Relaxed structures from a DFT study of N on O's site in BaTiO3 (P4mm)

They can include metastable forms and reference structures, such as a clean host or a free molecule. Learned potentials proposed many of the starting structures, and made any amorphous part.

A periodic cell (Ba12NO35Ti12, atomic moments summing to 0.7 μB), relaxed in r2SCAN:
60
Lattice="-3.972 -7.944 -4.1134 3.972 -7.944 4.1134 -7.944 3.972 4.1134" pbc="T T T"
Ti -5.986 -5.972 -2.153
O -1.975 -11.956 -1.996
O -3.932 -9.904 -2.015
O -5.945 -7.946 -1.988
N -1.98 -7.943 -2.006
O -7.922 -5.97 -2.014
O -3.932 -5.988 -2.012
O -1.978 -3.924 -1.997
Ba -7.949 -3.975 -0.052
Ba -3.975 -7.945 0.007
Ba -0.01 -7.944 0.001
Ba -3.97 -3.972 -0.026
O -1.977 -13.912 0.119
O -1.982 -9.959 0.137
O -5.947 -9.926 0.117
O -9.925 -6.003 0.067
O -5.952 -5.951 0.114
O -1.985 -5.923 0.145
O -5.958 -1.993 0.116
O -1.98 -1.975 0.126
Ti -9.943 -5.991 1.93
Ti -9.946 -1.962 1.93
Ti -5.978 -9.934 1.972
Ti -2.001 -9.938 1.966
Ti -5.965 -5.953 1.959
Ti -1.995 -5.954 1.974
Ti -5.972 -1.997 1.958
Ti -2.007 -1.984 1.967
O -5.943 -11.916 2.112
O -1.964 -11.932 2.123
O -7.929 -9.936 2.093
O -3.959 -9.93 2.108
O 0.007 -9.921 2.112
O -5.963 -7.922 2.1
O -1.985 -7.938 2.116
O 1.992 -7.939 2.113
O 0.007 -5.962 2.111
O -7.958 -5.929 2.092
O -3.971 -5.944 2.114
O -5.954 -3.964 2.112
O -1.965 -3.953 2.13
O -7.962 -2.012 2.095
O -3.963 -1.985 2.104
O -5.966 -0.014 2.099
Ba -7.957 -7.942 4.081
Ba -3.976 -7.937 4.082
Ba -0.01 -7.945 4.089
Ba -3.974 -3.969 4.091
Ba -0.004 -3.972 4.093
Ba -7.956 -0.003 4.083
Ba -3.975 -0.009 4.085
O -5.956 -9.882 4.181
O -1.981 -5.955 4.232
O -5.965 -5.947 4.216
O -5.962 -1.99 4.215
Ti -5.982 -5.961 6.062
Ti -2.015 -5.968 6.084
Ti -5.978 -1.992 6.064
O -3.959 -5.95 6.208
Ba -3.978 -3.973 8.178

A periodic cell (Ba12NO35Ti12, charge +2, atomic moments summing to 0.7 μB), relaxed in r2SCAN:
60
Lattice="-3.972 -7.944 -4.1134 3.972 -7.944 4.1134 -7.944 3.972 4.1134" pbc="T T T"
Ti -6.198 -5.963 -2.098
O -2.01 -11.903 -1.994
O -3.991 -9.905 -1.988
O -5.969 -7.911 -1.958
N -2.127 -7.778 -1.979
O -3.242 -6.998 -1.998
O -7.986 -5.91 -2.008
O -2.071 -3.934 -2.002
Ba -7.94 -3.95 -0.031
Ba -3.966 -3.931 0.012
Ba -0.003 -3.923 -0.003
O -5.983 -9.927 0.149
O -1.99 -9.928 0.106
O -9.964 -5.915 0.143
O -5.938 -5.938 0.058
O -1.963 -5.897 0.099
O -5.929 -1.963 0.093
O -1.998 -1.952 0.13
O -1.94 -13.91 0.186
Ba -4.065 -8.02 0.175
Ti -5.982 -5.946 1.947
Ti -1.999 -5.898 1.93
Ti -5.883 -1.98 1.93
Ti -9.686 -1.782 1.901
Ti -6.038 -9.981 1.996
Ti -2.013 -9.912 1.961
Ti -9.971 -6.043 1.981
Ti -1.967 -1.93 1.969
O -1.871 -11.986 2.131
O -5.987 -11.886 2.13
O -3.93 -9.966 2.12
O -7.955 -9.908 2.117
O 0.015 -9.902 2.087
O -5.998 -7.868 2.109
O -1.98 -7.944 2.088
O 1.963 -7.924 2.076
O -8.002 -5.866 2.088
O -3.989 -5.926 2.077
O 0.009 -5.94 2.115
O -1.982 -3.961 2.11
O -5.962 -3.925 2.089
O -3.968 -1.963 2.109
O -7.861 -1.902 2.086
O -5.936 0.052 2.109
Ba -3.944 -7.886 4.009
Ba -7.982 -7.912 4.055
Ba -0.028 -7.924 4.064
Ba -3.986 -3.953 4.056
Ba -0.045 -3.958 4.096
Ba -7.957 -3.937 4.086
Ba -3.998 -0.004 4.117
O -5.916 -9.843 4.192
O -5.983 -5.928 4.193
O -2.006 -5.933 4.226
O -5.966 -1.957 4.232
Ti -6.042 -5.903 6.022
Ti -2.105 -5.988 6.056
Ti -6.011 -1.993 6.054
O -3.999 -5.974 6.184
Ba -4.057 -4.007 8.083

A periodic cell (Ba12NO35Ti12, charge +5), relaxed in r2SCAN:
60
Lattice="-3.972 -7.944 -4.1134 3.972 -7.944 4.1134 -7.944 3.972 4.1134" pbc="T T T"
Ti -6.21 -5.99 -2.096
O -1.996 -11.978 -1.976
O -3.804 -9.405 -1.964
N -2.841 -8.548 -1.965
O -3.128 -7.328 -1.98
O -8.002 -5.926 -2.021
O -2.04 -3.934 -1.993
O -5.963 -7.862 -1.931
Ba -7.957 -3.929 -0.061
O -1.958 -9.929 0.047
Ba 0 -7.934 0.013
O -2.026 -5.926 0.003
Ba -3.963 -3.877 0.016
O -5.93 -9.903 0.089
O -5.913 -5.897 0.083
O -5.957 -1.943 0.105
O -1.928 -13.892 0.215
O -1.951 -1.891 0.151
O -9.903 -5.917 0.255
Ba -4.112 -7.904 0.371
Ti -6.03 -9.898 1.931
Ti -1.935 -5.956 1.945
Ti -5.942 -1.87 1.93
Ti -1.996 -10.008 1.951
O 1.94 -7.919 2.019
Ti -9.618 -6.238 2.05
Ti -5.872 -5.794 1.971
Ti -2.145 -1.913 1.97
O -5.973 -11.928 2.095
O -1.884 -11.912 2.122
O -3.91 -9.96 2.111
O 0.023 -9.9 2.085
O -1.97 -7.838 2.066
O -7.863 -5.937 2.129
O -3.958 -5.865 2.1
O -0.002 -5.912 2.054
O -5.967 -3.946 2.096
O -1.873 -3.817 2.087
O -7.934 -2.011 2.12
O -3.981 -1.943 2.08
Ti -9.703 -1.742 2.071
O -5.976 0.01 2.096
O -5.984 -8.004 2.163
Ba -3.961 -7.901 4.033
Ba -0.03 -7.901 4.026
Ba -3.959 -3.931 4.041
Ba -7.896 -7.99 4.112
Ba -0.022 -3.963 4.102
Ba -3.956 0.008 4.076
Ba -7.927 0.105 4.123
O -5.957 -5.932 4.186
O -1.997 -5.916 4.167
O -5.971 -1.945 4.179
O -6.023 -9.974 4.388
Ti -6.019 -5.886 5.997
Ti -2.091 -5.889 5.99
Ti -5.986 -2.017 5.979
O -3.984 -5.964 6.174
O -3.986 -1.981 6.154
Ba -4.088 -3.934 7.934

A periodic cell (Ba12NO35Ti12, charge +4, atomic moments summing to 0.8 μB), relaxed in r2SCAN:
60
Lattice="-3.972 -7.944 -4.1134 3.972 -7.944 4.1134 -7.944 3.972 4.1134" pbc="T T T"
Ti -5.994 -5.901 -2.201
O -3.91 -6.046 -2.003
N -1.668 -9.084 -0.966
O -1.961 -13.869 0.03
O -1.923 -9.918 0.02
Ba -4.027 -7.896 0.001
O -1.969 -5.987 0.044
Ba -7.906 -3.953 -0.035
Ba -3.993 -3.965 -0.017
O -5.952 -1.988 0.002
O -2.008 -1.977 0.043
O -5.942 -9.903 0.122
O -6.025 -5.954 0.185
Ti -10.223 -6.288 1.617
Ti -1.883 -5.888 1.945
Ti -2.068 -1.929 1.873
O -3.942 -13.902 2.046
Ti -5.881 -9.879 1.952
Ti -5.753 -5.9 2.022
O -1.979 -3.988 2.048
O -0.042 -1.972 1.999
Ti -9.958 -1.777 1.997
O -1.961 -11.942 2.052
O 1.967 -11.886 2.055
O -7.972 -9.913 2.094
O -3.978 -9.919 2.085
O 0.002 -9.909 2.078
O -1.983 -7.975 2.074
O -6.023 -7.918 2.141
O 2.024 -7.918 2.104
O -3.954 -5.966 2.082
O -0.004 -5.928 2.092
O -5.97 -3.996 2.115
O -7.971 -2.064 2.109
O -3.978 -1.992 2.06
Ti -5.973 -1.935 2.126
O -5.986 -0.059 2.057
O -1.985 -0.016 2.055
Ti -1.933 -9.844 2.269
O -8.51 -5.587 2.372
Ba -8.033 -0.044 3.974
Ba -3.898 -0.008 4.024
O -5.966 1.991 4.015
Ba -7.918 -7.934 4.107
Ba -3.956 -7.923 4.099
Ba -0.005 -7.894 4.111
Ba -0.024 -3.952 4.104
Ba -3.907 -3.932 4.067
O -5.904 -1.947 4.141
O -5.975 -5.923 4.192
O -1.98 -5.945 4.166
O -5.948 -10.019 4.289
Ba -7.745 -3.794 4.268
Ti -1.999 -5.88 6.016
Ti -5.936 -5.885 6.052
Ti -5.846 -2.023 6.134
O -5.969 -0.055 6.129
O -3.995 -5.956 6.167
O -1.991 -3.986 6.177
Ba -3.993 -3.919 8.158

A periodic cell (Ba12NO35Ti12, charge +4, atomic moments summing to 0.8 μB), relaxed in r2SCAN:
60
Lattice="-3.972 -7.944 -4.1134 3.972 -7.944 4.1134 -7.944 3.972 4.1134" pbc="T T T"
Ti -6.039 -6.053 -2.28
O -5.935 -7.918 -2.065
O -3.892 -9.818 -2.04
O -4.04 -5.964 -1.995
Ti -2.337 -5.588 -1.7
Ba -7.786 -4.122 -0.292
O -1.96 -13.908 0.02
O -5.954 -9.91 -0.001
O -1.974 -9.85 -0.002
Ba -4.037 -7.937 0.043
Ba 0.018 -7.939 0.023
O -5.938 -5.978 0.142
O -9.894 -5.89 0.128
O -2.039 -5.932 0.064
Ba -4.081 -3.851 0.07
O -5.988 -1.969 0.12
O -1.952 -1.954 0.069
O -9.654 -2.366 0.628
N -8.899 -2.916 1.679
Ti -5.976 -9.919 1.786
Ti -2.013 -9.962 1.874
Ti -1.886 -1.999 1.902
O -5.926 -11.937 2.048
O -1.924 -11.858 1.987
O -3.954 -9.934 2.049
Ti -9.879 -6.156 1.965
Ti -5.984 -5.889 1.972
Ti -5.802 -1.931 1.963
O 1.944 -11.814 2.121
O -7.873 -9.945 2.106
O 0.018 -9.874 2.063
O -5.942 -8.011 2.134
O -9.896 -7.948 2.061
O -1.987 -7.874 2.062
Ti -2.038 -5.986 2.111
O -7.965 -5.914 2.108
O -3.948 -5.921 2.1
O 0.04 -5.938 2.056
O -5.98 -3.963 2.097
O -1.941 -3.909 2.061
O -8.016 -1.99 2.072
O -3.965 -1.957 2.06
O -6 -0.016 2.101
Ba -7.941 -7.929 4.037
Ba -0.021 -7.949 4.043
Ba 0 -3.982 4.042
Ba -3.951 0.015 4.042
Ba -3.986 -7.958 4.056
O -1.998 -5.959 4.132
Ba -3.977 -3.957 4.055
Ba -7.908 0.045 4.112
O -5.958 -5.944 4.209
O -5.946 -1.975 4.186
Ti -6.01 -5.854 6.043
Ti -2.062 -5.931 6.039
Ti -5.982 -2.036 6.035
O 0.019 -6.002 6.108
O -3.942 -5.952 6.177
O -5.929 -3.946 6.181
Ba -3.949 -3.984 8.139

A periodic cell (Ba12NO35Ti12, charge +3), relaxed in r2SCAN:
60
Lattice="-3.972 -7.944 -4.1134 3.972 -7.944 4.1134 -7.944 3.972 4.1134" pbc="T T T"
Ti -6.028 -6.008 -2.237
O -1.956 -11.943 -2.014
O -3.894 -9.85 -2.003
O -5.947 -7.967 -2.028
O -4.023 -6.025 -1.964
O -2.022 -3.866 -1.967
Ti -2.273 -5.654 -1.717
Ba -7.818 -4.109 -0.24
O -5.963 -9.936 0.03
O -1.969 -9.871 0.02
Ba 0.006 -7.939 0.028
O -1.956 -13.927 0.059
Ba -4.039 -7.949 0.06
O -2.044 -5.96 0.121
Ba -4.07 -3.893 0.062
O -5.979 -1.993 0.122
O -1.96 -1.977 0.111
O -5.949 -6.003 0.17
O -9.897 -5.917 0.164
O -9.655 -2.332 0.6
N -8.954 -2.963 1.735
Ti -5.985 -9.946 1.821
Ti -2.022 -9.922 1.906
Ti -1.937 -1.964 1.936
O -1.922 -11.921 2.021
Ti -9.899 -6.18 1.999
Ti -6.015 -5.924 2
Ti -5.868 -1.966 1.961
O -3.945 1.919 2.031
O -5.923 -11.951 2.065
O -7.857 -9.96 2.147
O -3.942 -9.959 2.058
O 0.014 -9.89 2.088
O -1.991 -7.943 2.093
O 2.023 -7.942 2.113
O -7.958 -5.958 2.14
O -3.946 -5.954 2.136
Ti -2.066 -5.952 2.099
O 0.054 -5.972 2.095
O -5.984 -3.992 2.115
O -1.95 -3.983 2.103
O -7.994 -1.979 2.144
O -3.974 -2.001 2.082
O -5.995 -0.042 2.122
O -5.936 -8.029 2.16
Ba -7.935 -7.958 4.084
Ba -4.001 -7.988 4.098
Ba -0.028 -7.958 4.072
Ba -3.996 -3.973 4.084
Ba -0.007 -3.995 4.071
Ba -7.926 0.021 4.13
Ba -3.97 -0.011 4.061
O -5.963 -5.956 4.231
O -1.998 -5.986 4.173
O -5.937 -1.999 4.233
Ti -2.064 -5.95 6.051
Ti -6.024 -5.903 6.07
Ti -6.002 -2.069 6.075
O -3.933 -5.962 6.209
Ba -3.938 -3.992 8.185

A periodic cell (Ba26NO77Ti26, charge -1), relaxed in r2SCAN:
130
Lattice="11.9159 3.972 0 0 11.9159 -4.1134 3.972 0 12.3402" pbc="T T T"
Ti 5.946 9.924 -2.164
Ti 9.924 9.924 -2.161
Ti 1.981 10.022 -2.165
Ti 9.932 13.897 -2.164
O 1.988 7.874 -2.008
O 5.967 7.933 -2.009
O 3.998 9.9 -2.015
O 7.95 9.921 -2.007
O 11.907 9.908 -2.014
N 1.988 11.909 -2.029
O 5.961 11.911 -2.011
O 9.924 11.906 -2.01
O 7.948 13.899 -2.006
O 11.895 13.875 -2.013
Ba 3.961 3.962 -0.03
Ba 7.942 3.968 -0.028
Ba 3.962 7.939 -0.038
Ba 7.943 7.942 -0.03
Ba 11.927 7.934 -0.029
Ba 3.98 11.912 -0.022
Ba 7.942 11.914 -0.034
Ba 11.924 11.912 -0.039
O 1.988 1.993 0.074
O 5.963 1.982 0.104
O 1.987 5.956 0.1
O 5.96 5.958 0.108
O 9.926 5.958 0.105
O 1.987 9.918 0.11
O 5.96 9.928 0.114
O 9.929 9.93 0.108
O 9.928 13.9 0.111
Ti 1.984 1.873 1.948
Ti 5.948 1.981 1.949
Ti 1.986 5.919 1.947
Ti 9.935 5.956 1.949
Ti 9.932 9.927 1.949
Ti 5.956 5.957 1.952
Ti 1.985 9.909 1.951
Ti 5.957 9.926 1.959
Ti 9.926 13.896 1.953
O 3.998 2.007 2.099
O 1.989 4.039 2.114
O 5.966 3.978 2.102
O 9.929 3.972 2.104
O 3.986 5.977 2.101
O 7.944 5.963 2.106
O 11.895 5.981 2.099
O 1.988 7.966 2.112
O 5.964 7.951 2.106
O 9.924 7.952 2.103
O 3.978 9.937 2.103
O 7.945 9.937 2.105
O 11.906 9.948 2.1
O 5.963 11.919 2.108
O 9.926 11.922 2.105
O 11.913 13.908 2.102
Ba 3.967 3.971 4.073
Ba 7.94 3.972 4.079
Ba 11.906 3.97 4.092
Ba 3.97 7.947 4.081
Ba 7.94 7.945 4.08
Ba 11.923 7.941 4.072
Ba 3.975 11.915 4.083
Ba 7.937 11.914 4.081
Ba 11.919 11.915 4.077
O 1.987 1.998 4.227
O 5.959 1.984 4.227
O 5.956 5.957 4.226
O 9.927 5.96 4.227
O 5.958 9.926 4.226
O 9.935 9.927 4.222
O 13.903 9.94 4.231
O 9.934 13.899 4.219
O 13.9 13.903 4.226
Ti 5.955 1.984 6.071
Ti 13.899 5.948 6.066
Ti 5.952 5.958 6.072
Ti 9.924 5.955 6.069
Ti 5.952 9.931 6.082
Ti 9.931 9.924 6.063
Ti 13.899 9.923 6.069
Ti 9.928 13.898 6.062
Ti 13.895 13.897 6.068
O 3.974 1.987 6.216
O 7.946 1.988 6.216
O 5.959 3.97 6.214
O 9.926 3.974 6.221
O 13.903 3.976 6.22
O 3.973 5.956 6.218
O 7.946 5.958 6.217
O 11.916 5.959 6.217
O 5.958 7.937 6.212
O 9.932 7.942 6.22
O 13.904 7.944 6.221
O 3.969 9.925 6.213
O 7.953 9.924 6.21
O 11.919 9.925 6.217
O 5.96 11.908 6.211
O 9.941 11.91 6.211
O 13.902 11.915 6.224
O 11.919 13.895 6.216
Ba 3.977 3.966 8.198
Ba 7.937 3.967 8.196
Ba 11.916 3.971 8.193
Ba 3.979 7.944 8.202
Ba 7.932 7.945 8.2
Ba 11.913 7.939 8.197
Ba 3.965 11.911 8.177
Ba 7.948 11.909 8.174
Ba 11.916 11.911 8.198
O 5.958 1.981 8.334
O 5.958 5.944 8.322
O 9.931 5.953 8.335
O 13.899 5.957 8.335
O 5.958 9.908 8.3
O 9.936 9.923 8.332
O 13.9 9.922 8.335
O 13.898 13.898 8.332
Ti 5.954 1.998 10.192
Ti 5.951 5.986 10.178
Ti 9.922 5.954 10.179
Ti 13.893 5.955 10.179
O 3.966 1.977 10.325
O 7.956 1.976 10.322
O 5.96 3.949 10.328
O 9.938 3.962 10.331
O 13.896 3.967 10.328
O 7.96 5.936 10.325
O 11.919 5.95 10.331
O 13.898 7.934 10.333

A periodic cell (Ba26NO77Ti26, charge +1, atomic moments summing to 1.4 μB), relaxed in r2SCAN:
130
Lattice="11.9159 3.972 0 0 11.9159 -4.1134 3.972 0 12.3402" pbc="T T T"
Ti 5.967 9.93 -2.152
Ti 9.929 9.924 -2.16
Ti 9.914 13.904 -2.151
Ti 1.985 9.783 -2.134
O 1.992 7.901 -1.989
O 5.951 7.951 -2.002
O 3.96 9.944 -1.993
O 7.948 9.935 -2.004
O 11.922 9.921 -2.005
N 1.993 11.915 -1.985
O 5.958 11.917 -1.997
O 9.946 11.922 -2.003
O 7.949 13.903 -2.002
O 11.943 13.916 -1.994
Ba 3.989 3.976 -0.034
Ba 7.943 3.972 -0.028
Ba 3.994 7.937 -0.014
Ba 7.946 7.941 -0.025
Ba 11.899 7.947 -0.036
Ba 4.021 11.916 0.025
Ba 7.95 11.912 -0.023
Ba 11.899 11.907 -0.016
O 1.989 1.971 0.146
O 5.958 1.984 0.122
O 1.989 5.959 0.121
O 5.962 5.957 0.122
O 9.934 5.956 0.126
O 1.991 9.942 0.096
O 5.966 9.927 0.123
O 9.932 9.926 0.12
O 9.929 13.9 0.12
Ti 5.956 1.979 1.96
Ti 1.979 2.131 1.982
Ti 1.985 6.007 1.956
Ti 5.952 5.958 1.964
Ti 9.91 5.954 1.965
Ti 1.986 9.945 1.952
Ti 5.965 9.923 1.965
Ti 9.929 9.927 1.962
Ti 9.924 13.894 1.963
O 3.961 1.972 2.121
O 1.992 4.014 2.126
O 5.949 3.968 2.114
O 9.938 3.972 2.119
O 11.944 5.943 2.123
O 3.976 5.968 2.111
O 7.951 5.953 2.114
O 5.963 7.944 2.115
O 9.947 7.936 2.116
O 1.99 7.961 2.101
O 3.975 9.933 2.106
O 7.952 9.925 2.115
O 11.923 9.938 2.109
O 5.962 11.916 2.11
O 9.934 11.916 2.11
O 11.925 13.905 2.103
Ba 3.985 3.987 4.106
Ba 7.94 3.972 4.094
Ba 11.872 3.972 4.137
Ba 7.944 7.943 4.09
Ba 3.976 7.951 4.091
Ba 11.905 7.959 4.106
Ba 3.973 11.915 4.085
Ba 7.949 11.911 4.084
Ba 11.915 11.923 4.091
O 1.99 1.978 4.21
O 5.965 1.987 4.234
O 5.961 5.962 4.236
O 9.929 5.961 4.234
O 5.961 9.93 4.232
O 9.934 9.931 4.231
O 13.905 9.943 4.228
O 9.934 13.9 4.226
O 13.904 13.907 4.224
Ti 5.963 1.988 6.075
Ti 5.955 5.958 6.077
Ti 9.922 5.96 6.077
Ti 13.9 5.962 6.067
Ti 5.956 9.925 6.068
Ti 9.931 9.931 6.071
Ti 13.898 9.933 6.066
Ti 9.93 13.902 6.064
Ti 13.896 13.903 6.065
O 3.975 1.985 6.218
O 7.949 1.986 6.227
O 5.962 3.972 6.225
O 9.937 3.973 6.221
O 13.906 3.975 6.213
O 3.975 5.958 6.224
O 7.948 5.959 6.228
O 11.924 5.958 6.218
O 5.96 7.948 6.237
O 9.934 7.945 6.226
O 13.905 7.94 6.21
O 3.976 9.931 6.224
O 7.948 9.93 6.225
O 11.921 9.931 6.223
O 5.961 11.914 6.231
O 9.932 11.917 6.226
O 13.905 11.919 6.223
O 11.92 13.903 6.222
Ba 3.967 3.964 8.192
Ba 7.952 3.965 8.196
Ba 11.915 3.973 8.201
Ba 3.959 7.929 8.188
Ba 7.956 7.932 8.191
Ba 11.918 7.945 8.2
Ba 7.972 11.914 8.175
Ba 11.919 11.915 8.199
O 5.961 1.982 8.344
O 5.961 5.942 8.347
O 9.933 5.959 8.342
O 13.902 5.956 8.338
O 9.93 9.931 8.349
O 13.904 9.927 8.341
O 5.961 9.94 8.371
O 13.906 13.905 8.351
Ti 5.956 1.969 10.178
Ti 5.959 5.904 10.183
Ti 9.931 5.956 10.182
Ti 13.896 5.958 10.178
O 3.976 1.986 10.336
O 7.948 1.985 10.335
O 9.934 3.972 10.335
O 13.905 3.975 10.337
O 7.949 5.949 10.337
O 11.919 5.962 10.336
O 13.904 7.944 10.336
O 5.962 3.958 10.351
Ba 15.86 3.971 12.288

A periodic cell (Ba26NO77Ti26, charge +3), relaxed in r2SCAN:
130
Lattice="11.9159 3.972 0 0 11.9159 -4.1134 3.972 0 12.3402" pbc="T T T"
Ti 1.73 9.605 -2.346
Ti 9.86 13.912 -2.164
Ti 10.035 9.947 -2.123
O 11.847 13.901 -2.054
O 1.971 7.832 -2.025
O 7.954 9.933 -1.961
O 11.912 9.916 -1.98
Ti 6.151 9.975 -2.028
O 9.927 11.924 -1.989
O 7.949 13.903 -1.988
O 5.872 8.008 -1.922
O 5.976 11.923 -1.919
O 3.507 10.262 -1.732
N 2.348 10.88 -1.035
Ba 3.993 3.992 0.012
Ba 7.929 4.006 0.002
Ba 7.967 7.944 0.04
Ba 11.932 7.947 0.012
Ba 3.984 7.977 0.041
O 2.002 9.965 0.022
Ba 11.9 11.923 0.033
Ba 7.994 11.951 0.046
O 5.973 9.949 0.149
O 9.953 9.938 0.145
O 5.958 1.99 0.168
O 1.995 5.979 0.159
O 5.959 5.978 0.159
O 9.956 5.967 0.16
Ba 4.187 12.07 0.223
O 9.95 13.914 0.157
O 2.015 1.905 0.256
Ti 5.952 2.005 2
Ti 5.95 5.986 1.999
Ti 9.922 5.956 1.999
Ti 1.993 6.09 1.984
Ti 6.006 9.948 2.026
Ti 9.963 9.939 1.985
Ti 9.966 13.919 1.998
Ti 2.007 2.215 2.085
O 2.004 4.005 2.142
O 5.95 3.961 2.142
O 9.933 3.96 2.122
O 3.987 5.983 2.147
O 7.976 5.961 2.135
O 5.977 7.947 2.147
O 9.985 7.934 2.14
O 2.001 7.982 2.094
O 7.974 9.919 2.139
O 11.938 9.95 2.14
O 9.956 11.925 2.14
O 11.96 13.919 2.129
O 3.957 1.924 2.196
O 12.006 5.864 2.184
O 3.983 9.949 2.153
O 6.023 11.919 2.195
Ti 2.024 10.036 2.253
Ba 7.967 3.99 4.114
Ba 7.969 7.947 4.114
Ba 4.003 7.957 4.136
Ba 11.902 7.97 4.134
Ba 7.979 11.92 4.125
Ba 11.907 11.937 4.136
O 2.014 1.988 4.237
Ba 4.022 4.013 4.15
Ba 11.895 3.986 4.165
O 5.977 9.928 4.244
O 13.902 9.949 4.243
Ba 4.015 11.959 4.157
O 13.91 13.935 4.172
O 6.034 2.042 4.318
O 5.988 5.964 4.265
O 9.954 5.967 4.261
O 9.946 9.941 4.263
O 9.954 13.916 4.277
Ti 5.984 5.976 6.107
Ti 9.948 5.973 6.099
Ti 13.916 6.018 6.098
Ti 5.98 9.934 6.093
Ti 9.928 9.945 6.09
Ti 13.889 9.947 6.072
Ti 9.937 13.922 6.11
Ti 6.038 2.056 6.163
O 3.98 5.952 6.234
O 13.904 7.952 6.234
O 3.95 9.94 6.22
O 7.952 9.933 6.248
O 5.97 11.932 6.241
O 13.899 11.933 6.219
O 11.938 13.915 6.24
Ti 13.904 13.941 6.175
O 2.012 0.005 6.251
O 3.992 2.022 6.287
O 7.99 2.009 6.288
O 6.001 3.989 6.278
O 9.966 3.993 6.26
O 7.973 5.979 6.261
O 11.947 5.974 6.251
O 5.967 7.947 6.253
O 9.951 7.963 6.263
O 11.925 9.939 6.262
O 9.935 11.923 6.273
Ba 3.906 7.871 8.123
Ba 3.985 3.968 8.219
Ba 7.998 3.985 8.237
Ba 8.002 7.925 8.199
Ba 11.921 7.968 8.234
O 5.928 9.959 8.234
Ba 7.976 11.93 8.244
Ba 11.908 11.919 8.216
Ba 11.908 4.023 8.269
O 13.877 13.906 8.305
O 5.996 2.013 8.388
O 5.974 5.92 8.357
O 9.945 5.996 8.403
O 13.902 5.979 8.38
O 13.906 9.93 8.379
O 9.864 9.95 8.481
Ti 5.991 1.962 10.22
Ti 6.014 5.861 10.19
Ti 9.947 5.991 10.244
Ti 13.916 6.007 10.214
O 3.985 1.998 10.371
O 7.96 1.996 10.388
O 5.968 3.96 10.403
O 9.938 3.994 10.381
O 13.903 3.974 10.361
O 7.939 5.955 10.37
O 11.909 6.006 10.383
O 13.905 7.953 10.376
Ba 15.86 4.022 12.314

A periodic cell (Ba26NO77Ti26, atomic moments summing to 0.7 μB), relaxed in r2SCAN:
130
Lattice="11.9159 3.972 0 0 11.9159 -4.1134 3.972 0 12.3402" pbc="T T T"
Ti 1.982 9.896 -2.186
Ti 5.955 9.938 -2.158
Ti 9.927 9.928 -2.159
Ti 9.924 13.907 -2.154
O 1.994 7.916 -2.004
O 5.952 7.956 -2.005
O 7.945 9.938 -2.006
O 11.915 9.927 -2.012
O 3.963 9.96 -2.016
N 1.994 11.915 -2.006
O 5.961 11.921 -2.003
O 9.945 11.925 -2.005
O 7.951 13.904 -2.009
O 11.944 13.931 -2.015
Ba 3.978 3.979 -0.038
Ba 7.941 3.973 -0.03
Ba 3.972 7.945 -0.027
Ba 7.943 7.947 -0.028
Ba 11.916 7.951 -0.036
Ba 3.967 11.915 0.006
Ba 7.947 11.917 -0.027
Ba 11.922 11.914 -0.03
O 1.993 2.033 0.071
O 5.959 1.982 0.113
O 1.992 5.958 0.11
O 5.964 5.962 0.115
O 9.934 5.956 0.118
O 1.991 9.896 0.137
O 5.958 9.933 0.114
O 9.931 9.931 0.112
O 9.936 13.903 0.113
Ti 1.983 2.013 1.927
Ti 5.954 1.98 1.953
Ti 1.987 5.959 1.951
Ti 5.958 5.96 1.96
Ti 9.927 5.95 1.958
Ti 1.985 9.922 1.966
Ti 5.957 9.927 1.96
Ti 9.933 9.931 1.955
Ti 9.931 13.899 1.957
O 3.963 1.957 2.096
O 1.995 4 2.115
O 5.951 3.967 2.106
O 9.935 3.972 2.112
O 11.946 5.928 2.097
O 3.986 5.964 2.104
O 7.958 5.953 2.105
O 1.992 7.941 2.124
O 5.968 7.944 2.108
O 9.948 7.936 2.105
O 3.982 9.928 2.115
O 7.953 9.926 2.105
O 11.917 9.934 2.102
O 5.965 11.916 2.11
O 9.931 11.917 2.104
O 11.916 13.9 2.113
Ba 3.971 3.971 4.086
Ba 7.947 3.97 4.084
Ba 11.921 3.972 4.116
Ba 3.975 7.943 4.088
Ba 7.949 7.941 4.08
Ba 11.921 7.941 4.084
Ba 3.976 11.916 4.091
Ba 7.946 11.915 4.081
Ba 11.916 11.914 4.083
O 5.958 1.984 4.225
O 5.964 5.952 4.223
O 9.938 5.958 4.226
O 5.965 9.929 4.222
O 9.936 9.927 4.222
O 13.905 9.929 4.228
O 9.934 13.902 4.224
O 13.902 13.902 4.231
O 1.99 2.02 4.255
Ti 5.956 1.985 6.07
Ti 5.958 5.958 6.068
Ti 9.932 5.957 6.069
Ti 13.902 5.962 6.082
Ti 5.957 9.922 6.07
Ti 9.931 9.928 6.063
Ti 13.9 9.923 6.066
Ti 9.929 13.9 6.064
Ti 13.899 13.901 6.07
O 3.982 1.989 6.23
O 7.95 1.988 6.216
O 5.965 3.973 6.217
O 9.934 3.973 6.222
O 13.906 3.972 6.227
O 3.978 5.957 6.218
O 7.952 5.958 6.215
O 11.916 5.962 6.229
O 5.964 7.939 6.206
O 9.935 7.945 6.221
O 13.905 7.951 6.239
O 3.974 9.928 6.216
O 7.953 9.927 6.211
O 11.919 9.931 6.22
O 5.963 11.916 6.219
O 9.935 11.916 6.217
O 13.903 11.916 6.226
O 11.92 13.902 6.222
Ba 3.974 3.974 8.2
Ba 7.95 3.971 8.194
Ba 11.915 3.973 8.2
Ba 3.97 7.938 8.191
Ba 7.949 7.937 8.188
Ba 11.917 7.947 8.202
Ba 3.977 11.916 8.176
Ba 7.939 11.914 8.17
Ba 11.917 11.917 8.199
O 5.965 1.988 8.335
O 5.964 5.957 8.332
O 9.934 5.962 8.341
O 13.901 5.961 8.346
O 5.964 9.883 8.296
O 9.93 9.936 8.341
O 13.9 9.935 8.341
O 13.905 13.907 8.345
Ti 5.959 1.989 10.184
Ti 5.958 5.951 10.175
Ti 9.929 5.959 10.182
Ti 13.899 5.958 10.185
O 3.973 1.991 10.329
O 7.953 1.989 10.326
O 5.964 3.975 10.322
O 9.938 3.974 10.335
O 13.9 3.974 10.336
O 7.954 5.955 10.33
O 11.918 5.965 10.338
O 13.901 7.946 10.338
